Relaxed structures: NiPt2Cu3

In NiPt2Cu3, every Pt atom was replaced by Al or Ir. Each began in the structure of NiPt2Cu3, and the atoms and the lattice relaxed within its symmetry.

NiPt2Cu3 (Pmmm), spin-polarized, relaxed in LDA:
{"group": "Pmmm", "cell": {"a": 2.656, "b": 3.496, "c": 7.855}, "sites": [["Cu", "1a", 0, 0, 0], ["Cu", "2t", 0.5, 0.5, 0.1563], ["Ni", "1h", 0.5, 0.5, 0.5], ["Pt", "2q", 0, 0, 0.3271]]}

NiPt2Cu3 (Pmmm), spin-polarized, relaxed in HSE06 (doubtful):
{"group": "Pmmm", "cell": {"a": 2.746, "b": 3.544, "c": 8.088}, "sites": [["Cu", "1a", 0, 0, 0], ["Cu", "2t", 0.5, 0.5, 0.1568], ["Ni", "1h", 0.5, 0.5, 0.5], ["Pt", "2q", 0, 0, 0.3277]]}

NiPt2Cu3 (Pmmm), spin-polarized, relaxed in HSEsol:
{"group": "Pmmm", "cell": {"a": 2.721, "b": 3.481, "c": 8.011}, "sites": [["Cu", "1a", 0, 0, 0], ["Cu", "2t", 0.5, 0.5, 0.1562], ["Ni", "1h", 0.5, 0.5, 0.5], ["Pt", "2q", 0, 0, 0.3276]]}

NiAl2Cu3 (Pmmm), relaxed in LDA:
{"group": "Pmmm", "cell": {"a": 2.878, "b": 2.9, "c": 8.281}, "sites": [["Al", "2q", 0, 0, 0.333], ["Cu", "1a", 0, 0, 0], ["Cu", "2t", 0.5, 0.5, 0.1627], ["Ni", "1h", 0.5, 0.5, 0.5]]}

NiAl2Cu3 (Pmmm), relaxed in r2SCAN:
{"group": "Pmmm", "cell": {"a": 2.906, "b": 2.922, "c": 8.463}, "sites": [["Al", "2q", 0, 0, 0.3344], ["Cu", "1a", 0, 0, 0], ["Cu", "2t", 0.5, 0.5, 0.1641], ["Ni", "1h", 0.5, 0.5, 0.5]]}

NiAl2Cu3 (Pmmm), relaxed in HSE06:
{"group": "Pmmm", "cell": {"a": 2.935, "b": 2.948, "c": 8.494}, "sites": [["Al", "2q", 0, 0, 0.3378], ["Cu", "1a", 0, 0, 0], ["Cu", "2t", 0.5, 0.5, 0.1676], ["Ni", "1h", 0.5, 0.5, 0.5]]}

NiAl2Cu3 (Pmmm), relaxed in HSEsol:
{"group": "Pmmm", "cell": {"a": 2.909, "b": 2.923, "c": 8.389}, "sites": [["Al", "2q", 0, 0, 0.3365], ["Cu", "1a", 0, 0, 0], ["Cu", "2t", 0.5, 0.5, 0.1659], ["Ni", "1h", 0.5, 0.5, 0.5]]}

NiIr2Cu3 (Pmmm), relaxed in LDA:
{"group": "Pmmm", "cell": {"a": 2.568, "b": 3.559, "c": 7.806}, "sites": [["Cu", "1a", 0, 0, 0], ["Cu", "2t", 0.5, 0.5, 0.1599], ["Ir", "2q", 0, 0, 0.3321], ["Ni", "1h", 0.5, 0.5, 0.5]]}

NiIr2Cu3 (Pmmm), relaxed in r2SCAN:
{"group": "Pmmm", "cell": {"a": 2.594, "b": 3.612, "c": 7.913}, "sites": [["Cu", "1a", 0, 0, 0], ["Cu", "2t", 0.5, 0.5, 0.1609], ["Ir", "2q", 0, 0, 0.3327], ["Ni", "1h", 0.5, 0.5, 0.5]]}

NiIr2Cu3 (Pmmm), relaxed in HSE06:
{"group": "Pmmm", "cell": {"a": 2.56, "b": 3.682, "c": 7.947}, "sites": [["Cu", "1a", 0, 0, 0], ["Cu", "2t", 0.5, 0.5, 0.1634], ["Ir", "2q", 0, 0, 0.3351], ["Ni", "1h", 0.5, 0.5, 0.5]]}

NiIr2Cu3 (Pmmm), relaxed in HSEsol:
{"group": "Pmmm", "cell": {"a": 2.547, "b": 3.62, "c": 7.883}, "sites": [["Cu", "1a", 0, 0, 0], ["Cu", "2t", 0.5, 0.5, 0.1621], ["Ir", "2q", 0, 0, 0.3343], ["Ni", "1h", 0.5, 0.5, 0.5]]}
